Relaxed structures: BaMnS3

In BaMnS3, the spins of the Mn atoms were started parallel, alternating in sign from one plane of Mn to the next, or absent. Indices refer to the conventional cell of the ordered crystal (P63/mmc). The atoms, the lattice and the sizes of the moments relaxed in each state.

BaMnS3 (P63/mmc), spins ferromagnetic, relaxed in PBE (VASP):
{"group": "P6_3/mmc", "cell": {"a": 6.733, "c": 5.717}, "sites": [["Ba", "2d", "1/3", "2/3", 0.75], ["Mn", "2a", 0, 0, 0], ["S", "6h", 0.1596, 0.3191, 0.25]]}

BaMnS3 (P63/mmc), spins alternating (0001) planes, relaxed in PBE (VASP):
{"group": "P6_3/mmc", "cell": {"a": 6.732, "c": 5.721}, "sites": [["Ba", "2d", "1/3", "2/3", 0.75], ["Mn", "2a", 0, 0, 0], ["S", "6h", 0.159, 0.318, 0.25]]}

BaMnS3 (P63/mmc), no spin, relaxed in PBE (VASP):
{"group": "P6_3/mmc", "cell": {"a": 6.648, "c": 5.572}, "sites": [["Ba", "2d", "1/3", "2/3", 0.75], ["Mn", "2a", 0, 0, 0], ["S", "6h", 0.1589, 0.3178, 0.25]]}
